Relaxed structures: Sn4Ge4Se7Te

A uniaxial stress strained Sn4Ge4Se7Te along [100]. Positive strain is tensile. Indices refer to the conventional cell of the ordered crystal (Pm). The atoms and the rest of the lattice relaxed, so that the only stress is the imposed one.

Sn4Ge4Se7Te (Pm), +1% uniaxial strain along [100], relaxed in rVV10:
{"group": "Pm", "cell": {"a": 9.117, "b": 4.135, "c": 11.79, "beta": 91.85}, "sites": [["Ge", "1a", 0.3217, 0, 0.6243], ["Ge", "1a", 0.8243, 0, 0.6276], ["Ge", "1a", 0.929, 0, 0.1433], ["Ge", "1b", 0.0753, 0.5, 0.8523], ["Se", "1a", 0.2615, 0, 0.8394], ["Se", "1a", 0.4799, 0, 0.3554], ["Se", "1a", 0.9808, 0, 0.3618], ["Se", "1b", 0.0115, 0.5, 0.6346], ["Se", "1b", 0.2155, 0.5, 0.1356], ["Se", "1b", 0.5074, 0.5, 0.6439], ["Se", "1b", 0.7398, 0.5, 0.1517], ["Sn", "1a", 0.4255, 0, 0.1196], ["Sn", "1b", 0.1931, 0.5, 0.3772], ["Sn", "1b", 0.5554, 0.5, 0.8823], ["Sn", "1b", 0.6898, 0.5, 0.3864], ["Te", "1a", 0.7897, 0, 0.8646]]}

Sn4Ge4Se7Te (Pm), +2% uniaxial strain along [100], relaxed in rVV10:
{"group": "Pm", "cell": {"a": 9.207, "b": 4.119, "c": 11.762, "beta": 91.81}, "sites": [["Ge", "1a", 0.322, 0, 0.6237], ["Ge", "1a", 0.8254, 0, 0.6264], ["Ge", "1a", 0.9288, 0, 0.1427], ["Ge", "1b", 0.0757, 0.5, 0.8533], ["Se", "1a", 0.2603, 0, 0.8393], ["Se", "1a", 0.4808, 0, 0.3553], ["Se", "1a", 0.9819, 0, 0.3615], ["Se", "1b", 0.011, 0.5, 0.6351], ["Se", "1b", 0.2168, 0.5, 0.1361], ["Se", "1b", 0.5059, 0.5, 0.6441], ["Se", "1b", 0.7414, 0.5, 0.152], ["Sn", "1a", 0.4246, 0, 0.1191], ["Sn", "1b", 0.192, 0.5, 0.378], ["Sn", "1b", 0.5564, 0.5, 0.8827], ["Sn", "1b", 0.6885, 0.5, 0.3869], ["Te", "1a", 0.7883, 0, 0.8636]]}

Sn4Ge4Se7Te (Pm), +3% uniaxial strain along [100], relaxed in rVV10:
{"group": "Pm", "cell": {"a": 9.297, "b": 4.105, "c": 11.738, "beta": 91.81}, "sites": [["Ge", "1a", 0.3222, 0, 0.6233], ["Ge", "1a", 0.8271, 0, 0.6251], ["Ge", "1a", 0.9281, 0, 0.1422], ["Ge", "1b", 0.0766, 0.5, 0.8544], ["Se", "1a", 0.2595, 0, 0.8393], ["Se", "1a", 0.4815, 0, 0.3551], ["Se", "1a", 0.9828, 0, 0.3613], ["Se", "1b", 0.0111, 0.5, 0.6357], ["Se", "1b", 0.2178, 0.5, 0.1366], ["Se", "1b", 0.5045, 0.5, 0.6443], ["Se", "1b", 0.7425, 0.5, 0.1524], ["Sn", "1a", 0.4234, 0, 0.1186], ["Sn", "1b", 0.1909, 0.5, 0.3788], ["Sn", "1b", 0.5578, 0.5, 0.883], ["Sn", "1b", 0.687, 0.5, 0.3875], ["Te", "1a", 0.7873, 0, 0.8626]]}

Sn4Ge4Se7Te (Pm), +3% uniaxial strain along [100], other dimensions held, relaxed in rVV10:
{"group": "Pm", "cell": {"a": 9.297, "b": 4.151, "c": 11.822, "beta": 91.95}, "sites": [["Ge", "1a", 0.3231, 0, 0.6248], ["Ge", "1a", 0.8272, 0, 0.6268], ["Ge", "1a", 0.927, 0, 0.1441], ["Ge", "1b", 0.0776, 0.5, 0.8519], ["Se", "1a", 0.2599, 0, 0.8387], ["Se", "1a", 0.4813, 0, 0.3549], ["Se", "1a", 0.9827, 0, 0.3615], ["Se", "1b", 0.0105, 0.5, 0.6353], ["Se", "1b", 0.2175, 0.5, 0.1371], ["Se", "1b", 0.5048, 0.5, 0.6447], ["Se", "1b", 0.7421, 0.5, 0.1527], ["Sn", "1a", 0.4224, 0, 0.12], ["Sn", "1b", 0.1902, 0.5, 0.3773], ["Sn", "1b", 0.5592, 0.5, 0.8817], ["Sn", "1b", 0.6862, 0.5, 0.3858], ["Te", "1a", 0.7883, 0, 0.8628]]}
